Relaxed structures: Sc8P3Te3S

One point defect at a time was put into Sc8P3Te3S: P vacancy; P interstitial. The perfect cell has 30 atoms. Its lattice was held, and the atoms relaxed.

Sc8P3Te3S (R-3m), relaxed in r2SCAN+rVV10:
{"group": "R-3m", "cell": {"a": 7.66, "c": 19.66}, "sites": [["P", "9d", 0, 0.5, 0.5], ["S", "3b", 0, 0, 0.5], ["Sc", "6c", 0, 0, 0.2342], ["Sc", "18h", 0.0047, 0.5023, 0.7632], ["Te", "9e", 0, 0.5, 0]]}

A neutral P vacancy in Sc8P3Te3S (R-3m), 30-atom cell, relaxed in r2SCAN:
{"group": "C2/m", "cell": {"a": 13.305, "b": 7.682, "c": 13.89, "beta": 108.62}, "sites": [["P", "2a", 0, 0, 0], ["P", "4e", 0.25, 0.25, 0], ["P", "4f", 0.25, 0.25, 0.5], ["S", "2b", 0, 0.5, 0], ["S", "2c", 0, 0, 0.5], ["Sc", "4i", 0.1329, 0, 0.8981], ["Sc", "4i", 0.1333, 0.5, 0.4023], ["Sc", "4i", 0.1336, 0, 0.3971], ["Sc", "4i", 0.1337, 0.5, 0.8953], ["Sc", "8j", 0.1189, 0.2469, 0.1049], ["Sc", "8j", 0.1196, 0.2493, 0.6039], ["Te", "4i", 0.2499, 0.5, 0.253], ["Te", "8j", 0.0004, 0.2516, 0.7486]]}

A neutral P vacancy in Sc8P3Te3S (R-3m), 30-atom cell, relaxed in PBEsol:
{"group": "C2/m", "cell": {"a": 13.129, "b": 7.58, "c": 13.761, "beta": 108.54}, "sites": [["P", "2d", 0, 0.5, 0.5], ["P", "4e", 0.25, 0.25, 0], ["P", "4f", 0.25, 0.25, 0.5], ["S", "2b", 0, 0.5, 0], ["S", "2c", 0, 0, 0.5], ["Sc", "4i", 0.132, 0, 0.3957], ["Sc", "4i", 0.1322, 0.5, 0.8973], ["Sc", "4i", 0.1329, 0, 0.9018], ["Sc", "4i", 0.1329, 0.5, 0.3978], ["Sc", "8j", 0.1181, 0.2507, 0.6048], ["Sc", "8j", 0.1187, 0.2516, 0.1036], ["Te", "4i", 0.2498, 0.5, 0.2465], ["Te", "8j", 0.0003, 0.2487, 0.2487]]}

A neutral P vacancy in Sc8P3Te3S (R-3m), 30-atom cell, relaxed in r2SCAN+rVV10:
{"group": "C2/m", "cell": {"a": 13.267, "b": 7.66, "c": 13.833, "beta": 108.64}, "sites": [["P", "2d", 0, 0.5, 0.5], ["P", "4e", 0.25, 0.25, 0], ["P", "4f", 0.25, 0.25, 0.5], ["S", "2b", 0, 0.5, 0], ["S", "2c", 0, 0, 0.5], ["Sc", "4i", 0.1327, 0, 0.9022], ["Sc", "4i", 0.1329, 0.5, 0.3977], ["Sc", "4i", 0.1337, 0.5, 0.8966], ["Sc", "4i", 0.1337, 0, 0.3948], ["Sc", "8j", 0.1192, 0.2533, 0.6055], ["Sc", "8j", 0.1197, 0.2498, 0.1042], ["Te", "4i", 0.25, 0, 0.7532], ["Te", "8j", 0.0003, 0.2485, 0.2487]]}

A neutral P interstitial in Sc8P3Te3S (R-3m), 30-atom cell, relaxed in r2SCAN:
{"group": "R-3m", "cell": {"a": 7.682, "c": 39.489}, "sites": [["P", "3b", 0, 0, 0.5], ["P", "18h", 0.0004, 0.5002, 0.75], ["S", "6c", 0, 0, 0.2483], ["Sc", "6c", 0, 0, 0.1173], ["Sc", "6c", 0, 0, 0.3828], ["Sc", "18h", 0.0018, 0.5009, 0.3828], ["Sc", "18h", 0.0286, 0.5143, 0.1215], ["Te", "9d", 0, 0.5, 0.5], ["Te", "9e", 0, 0.5, 0]]}

A neutral P interstitial in Sc8P3Te3S (R-3m), 30-atom cell, relaxed in PBEsol:
{"group": "R-3m", "cell": {"a": 7.58, "c": 39.138}, "sites": [["P", "3b", 0, 0, 0.5], ["P", "18h", 0.0006, 0.5003, 0.75], ["S", "6c", 0, 0, 0.2475], ["Sc", "6c", 0, 0, 0.1174], ["Sc", "6c", 0, 0, 0.3826], ["Sc", "18h", 0.0059, 0.503, 0.3829], ["Sc", "18h", 0.0267, 0.5133, 0.1214], ["Te", "9d", 0, 0.5, 0.5], ["Te", "9e", 0, 0.5, 0]]}

A neutral P interstitial in Sc8P3Te3S (R-3m), 30-atom cell, relaxed in r2SCAN+rVV10:
{"group": "R-3m", "cell": {"a": 7.66, "c": 39.321}, "sites": [["P", "3b", 0, 0, 0.5], ["P", "18h", 0.0004, 0.5002, 0.75], ["S", "6c", 0, 0, 0.2483], ["Sc", "6c", 0, 0, 0.1173], ["Sc", "6c", 0, 0, 0.3827], ["Sc", "18h", 0.0012, 0.5006, 0.3825], ["Sc", "18h", 0.0277, 0.5139, 0.1215], ["Te", "9d", 0, 0.5, 0.5], ["Te", "9e", 0, 0.5, 0]]}
